Relaxed structures: Cs2FBr

In Cs2FBr, every Cs atom was replaced by K or Tl. Each began in the structure of Cs2FBr, and the atoms and the lattice relaxed within its symmetry.

Cs2FBr (R-3m), relaxed in HSE06 (VASP):
{"group": "R-3m", "cell": {"a": 4.664, "c": 23.708}, "sites": [["Br", "3a", 0, 0, 0], ["Cs", "6c", 0, 0, 0.2345], ["F", "3b", 0, 0, 0.5]]}

Cs2FBr (R-3m), relaxed in PBEsol (VASP):
{"group": "R-3m", "cell": {"a": 4.559, "c": 23.305}, "sites": [["Br", "3a", 0, 0, 0], ["Cs", "6c", 0, 0, 0.2339], ["F", "3b", 0, 0, 0.5]]}

Cs2FBr (R-3m), relaxed in r2SCAN (VASP):
{"group": "R-3m", "cell": {"a": 4.618, "c": 23.607}, "sites": [["Br", "3a", 0, 0, 0], ["Cs", "6c", 0, 0, 0.2332], ["F", "3b", 0, 0, 0.5]]}

Cs2FBr (R-3m), relaxed in SG4 (VASP):
{"group": "R-3m", "cell": {"a": 4.609, "c": 23.512}, "sites": [["Br", "3a", 0, 0, 0], ["Cs", "6c", 0, 0, 0.2346], ["F", "3b", 0, 0, 0.5]]}

K2FBr (R-3m), relaxed in HSE06 (VASP):
{"group": "R-3m", "cell": {"a": 4.209, "c": 21.253}, "sites": [["Br", "3a", 0, 0, 0], ["F", "3b", 0, 0, 0.5], ["K", "6c", 0, 0, 0.2341]]}

K2FBr (R-3m), relaxed in PBEsol (VASP):
{"group": "R-3m", "cell": {"a": 4.139, "c": 20.998}, "sites": [["Br", "3a", 0, 0, 0], ["F", "3b", 0, 0, 0.5], ["K", "6c", 0, 0, 0.2338]]}

K2FBr (R-3m), relaxed in r2SCAN (VASP):
{"group": "R-3m", "cell": {"a": 4.179, "c": 20.886}, "sites": [["Br", "3a", 0, 0, 0], ["F", "3b", 0, 0, 0.5], ["K", "6c", 0, 0, 0.2329]]}

K2FBr (R-3m), relaxed in SG4 (VASP):
{"group": "R-3m", "cell": {"a": 4.179, "c": 21.222}, "sites": [["Br", "3a", 0, 0, 0], ["F", "3b", 0, 0, 0.5], ["K", "6c", 0, 0, 0.2345]]}

Tl2FBr (R-3m), unstable to distortion according to a learned potential, relaxed in PBEsol (VASP):
{"group": "R-3m", "cell": {"a": 4.241, "c": 20.701}, "sites": [["Br", "3a", 0, 0, 0], ["F", "3b", 0, 0, 0.5], ["Tl", "6c", 0, 0, 0.2316]]}

Tl2FBr (R-3m), unstable to distortion according to a learned potential, relaxed in r2SCAN (VASP):
{"group": "R-3m", "cell": {"a": 4.28, "c": 21.181}, "sites": [["Br", "3a", 0, 0, 0], ["F", "3b", 0, 0, 0.5], ["Tl", "6c", 0, 0, 0.2313]]}

Tl2FBr (R-3m), unstable to distortion according to a learned potential, relaxed in SG4 (VASP):
{"group": "R-3m", "cell": {"a": 4.254, "c": 20.85}, "sites": [["Br", "3a", 0, 0, 0], ["F", "3b", 0, 0, 0.5], ["Tl", "6c", 0, 0, 0.2319]]}

Tl2FBr (R-3m), held on the lattice of Cs2FBr, relaxed in HSE06 (VASP):
{"group": "R-3m", "cell": {"a": 4.664, "c": 23.712}, "sites": [["Br", "3a", 0, 0, 0], ["F", "3b", 0, 0, 0.5], ["Tl", "6c", 0, 0, 0.2366]]}

Tl2FBr (R-3m), held on the lattice of Cs2FBr, relaxed in PBEsol (VASP):
{"group": "R-3m", "cell": {"a": 4.559, "c": 23.305}, "sites": [["Br", "3a", 0, 0, 0], ["F", "3b", 0, 0, 0.5], ["Tl", "6c", 0, 0, 0.2357]]}

Tl2FBr (R-3m), held on the lattice of Cs2FBr, relaxed in r2SCAN (VASP):
{"group": "R-3m", "cell": {"a": 4.618, "c": 23.608}, "sites": [["Br", "3a", 0, 0, 0], ["F", "3b", 0, 0, 0.5], ["Tl", "6c", 0, 0, 0.2346]]}

Tl2FBr (R-3m), held on the lattice of Cs2FBr, relaxed in SG4 (VASP):
{"group": "R-3m", "cell": {"a": 4.609, "c": 23.513}, "sites": [["Br", "3a", 0, 0, 0], ["F", "3b", 0, 0, 0.5], ["Tl", "6c", 0, 0, 0.2365]]}
